Relaxed structures: Cu3AsS4

Biaxial strain was applied to Cu3AsS4 in the (001) plane. Positive strain is tensile. The atoms and the rest of the lattice relaxed, so that the only stress is the imposed one.

Cu3AsS4 (P-43m), -0.8% biaxial strain in the (001) plane, relaxed in r2SCAN (VASP):
{"group": "P-42m", "cell": {"a": 5.216, "c": 5.31}, "sites": [["As", "1a", 0, 0, 0], ["Cu", "1d", 0.5, 0.5, 0], ["Cu", "2f", 0, 0.5, 0.5], ["S", "4n", 0.2524, 0.2524, 0.2518]]}

Cu3AsS4 (P-43m), -0.8% biaxial strain in the (001) plane, relaxed in PBEsol (VASP):
{"group": "P-42m", "cell": {"a": 5.189, "c": 5.287}, "sites": [["As", "1a", 0, 0, 0], ["Cu", "1d", 0.5, 0.5, 0], ["Cu", "2f", 0, 0.5, 0.5], ["S", "4n", 0.256, 0.256, 0.2554]]}

Cu3AsS4 (P-43m), -0.8% biaxial strain in the (001) plane, relaxed in BEEF-vdW (VASP):
{"group": "P-42m", "cell": {"a": 5.317, "c": 5.414}, "sites": [["As", "1a", 0, 0, 0], ["Cu", "1d", 0.5, 0.5, 0], ["Cu", "2f", 0, 0.5, 0.5], ["S", "4n", 0.2528, 0.2528, 0.2522]]}

Cu3AsS4 (P-43m), -1.6% biaxial strain in the (001) plane, relaxed in r2SCAN (VASP):
{"group": "P-42m", "cell": {"a": 5.174, "c": 5.362}, "sites": [["As", "1a", 0, 0, 0], ["Cu", "1d", 0.5, 0.5, 0], ["Cu", "2f", 0, 0.5, 0.5], ["S", "4n", 0.2526, 0.2526, 0.2514]]}

Cu3AsS4 (P-43m), -1.6% biaxial strain in the (001) plane, relaxed in PBEsol (VASP):
{"group": "P-42m", "cell": {"a": 5.148, "c": 5.343}, "sites": [["As", "1a", 0, 0, 0], ["Cu", "1d", 0.5, 0.5, 0], ["Cu", "2f", 0, 0.5, 0.5], ["S", "4n", 0.2562, 0.2562, 0.255]]}

Cu3AsS4 (P-43m), -1.6% biaxial strain in the (001) plane, relaxed in BEEF-vdW (VASP):
{"group": "P-42m", "cell": {"a": 5.275, "c": 5.468}, "sites": [["As", "1a", 0, 0, 0], ["Cu", "1d", 0.5, 0.5, 0], ["Cu", "2f", 0, 0.5, 0.5], ["S", "4n", 0.253, 0.253, 0.2518]]}

Cu3AsS4 (P-43m), -2.4% biaxial strain in the (001) plane, relaxed in r2SCAN (VASP):
{"group": "P-42m", "cell": {"a": 5.132, "c": 5.417}, "sites": [["As", "1a", 0, 0, 0], ["Cu", "1d", 0.5, 0.5, 0], ["Cu", "2f", 0, 0.5, 0.5], ["S", "4n", 0.2528, 0.2528, 0.251]]}

Cu3AsS4 (P-43m), -2.4% biaxial strain in the (001) plane, relaxed in PBEsol (VASP):
{"group": "P-42m", "cell": {"a": 5.106, "c": 5.4}, "sites": [["As", "1a", 0, 0, 0], ["Cu", "1d", 0.5, 0.5, 0], ["Cu", "2f", 0, 0.5, 0.5], ["S", "4n", 0.2564, 0.2564, 0.2546]]}

Cu3AsS4 (P-43m), -2.4% biaxial strain in the (001) plane, relaxed in BEEF-vdW (VASP):
{"group": "P-42m", "cell": {"a": 5.232, "c": 5.522}, "sites": [["As", "1a", 0, 0, 0], ["Cu", "1d", 0.5, 0.5, 0], ["Cu", "2f", 0, 0.5, 0.5], ["S", "4n", 0.2533, 0.2533, 0.2514]]}

Cu3AsS4 (P-43m), -2.4% biaxial strain in the (001) plane, other dimensions held, relaxed in r2SCAN (VASP):
{"group": "P-42m", "cell": {"a": 5.132, "c": 5.258}, "sites": [["As", "1a", 0, 0, 0], ["Cu", "1d", 0.5, 0.5, 0], ["Cu", "2f", 0, 0.5, 0.5], ["S", "4n", 0.2522, 0.2522, 0.2513]]}

Cu3AsS4 (P-43m), -2.4% biaxial strain in the (001) plane, other dimensions held, relaxed in PBEsol (VASP):
{"group": "P-42m", "cell": {"a": 5.106, "c": 5.231}, "sites": [["As", "1a", 0, 0, 0], ["Cu", "1d", 0.5, 0.5, 0], ["Cu", "2f", 0, 0.5, 0.5], ["S", "4n", 0.2559, 0.2559, 0.2552]]}

Cu3AsS4 (P-43m), -2.4% biaxial strain in the (001) plane, other dimensions held, relaxed in BEEF-vdW (VASP):
{"group": "P-42m", "cell": {"a": 5.232, "c": 5.36}, "sites": [["As", "1a", 0, 0, 0], ["Cu", "1d", 0.5, 0.5, 0], ["Cu", "2f", 0, 0.5, 0.5], ["S", "4n", 0.2528, 0.2528, 0.252]]}
